Relaxed structures: SnSi2

Films of SnSi2 with (100) faces were cut to different thicknesses. Hydrogen caps every broken bond. The in-plane lattice was held at the bulk's, and all atoms relaxed.

The (100) surface of SnSi2 (I-4m2), 4.1 Å film, hydrogen-capped, relaxed in PBE (GPAW):
24
Lattice="4.1394 0 0 0 17.6273 0 0 0 17.8677" pbc="T T F"
H 2.07 6.906 6.33
H 0 3.547 6.58
H 2.07 12.709 6.566
H 0 9.343 6.721
H 2.07 0.845 6.808
H 0 15.417 6.82
Si 0 4.421 7.805
Sn 2.07 5.942 7.768
Si 0 10.182 7.97
Sn 2.07 11.704 7.975
Si 0 16.321 8.025
Si 2.07 17.579 8.022
Si 2.07 7.508 9.843
Si 0 8.765 9.846
Si 2.07 1.368 9.897
Sn 0 2.89 9.892
Si 2.07 13.235 10.063
Sn 0 14.756 10.1
H 2.07 6.603 11.048
H 2.07 0.529 11.147
H 0 9.659 11.06
H 0 3.895 11.302
H 2.07 12.36 11.288
H 0 15.72 11.538

The (100) surface of SnSi2 (I-4m2), 6.2 Å film, hydrogen-capped, relaxed in PBE (GPAW):
30
Lattice="4.1394 0 0 0 17.6273 0 0 0 19.9373" pbc="T T F"
H 2.07 6.915 6.435
H 2.07 12.549 6.44
H 0 3.562 6.633
H 0 15.55 6.648
H 2.07 0.995 6.849
H 0 9.21 6.833
Si 0 4.409 7.878
Sn 2.07 5.936 7.866
Sn 2.07 11.647 7.92
Si 0 16.384 7.903
Si 2.07 0.014 7.995
Si 0 10.121 8.033
Si 2.07 1.307 9.969
Sn 0 2.865 9.969
Si 2.07 7.484 9.969
Si 0 8.775 9.969
Si 2.07 13.243 9.969
Sn 0 14.791 9.969
Si 2.07 0.014 11.943
Si 0 10.121 11.905
Sn 2.07 11.647 12.018
Si 0 16.384 12.035
Si 0 4.409 12.06
Sn 2.07 5.936 12.072
H 2.07 0.995 13.088
H 0 9.21 13.104
H 0 3.562 13.305
H 0 15.55 13.289
H 2.07 6.915 13.503
H 2.07 12.549 13.497

The (100) surface of SnSi2 (I-4m2), 8.3 Å film, hydrogen-capped, relaxed in PBE (GPAW):
36
Lattice="4.1394 0 0 0 17.6273 0 0 0 22.0069" pbc="T T F"
H 2.07 12.43 6.342
H 2.07 6.877 6.436
H 0 15.706 6.592
H 0 3.529 6.676
H 2.07 1.123 6.95
H 0 9.112 6.869
Si 0 4.391 7.911
Sn 2.07 5.919 7.882
Sn 2.07 11.583 7.854
Si 0 16.472 7.89
Si 0 10.066 8.036
Si 2.07 0.093 8.053
Si 2.07 13.233 9.859
Sn 0 14.783 9.878
Sn 0 2.89 10.038
Si 2.07 7.47 9.984
Si 0 8.763 10.006
Si 2.07 1.323 10.072
Si 0 10.137 11.935
Sn 2.07 11.703 11.969
Si 0 16.284 12.023
Si 2.07 17.577 12.001
Si 0 4.419 12.148
Sn 2.07 5.969 12.129
Si 2.07 1.252 13.971
Si 0 8.907 13.954
Si 2.07 7.659 14.117
Si 2.07 13.205 14.096
Sn 0 14.733 14.125
Sn 0 2.769 14.153
H 2.07 0.298 15.138
H 0 9.936 15.057
H 2.07 12.342 15.331
H 2.07 6.892 15.415
H 0 15.691 15.571
H 0 3.617 15.665
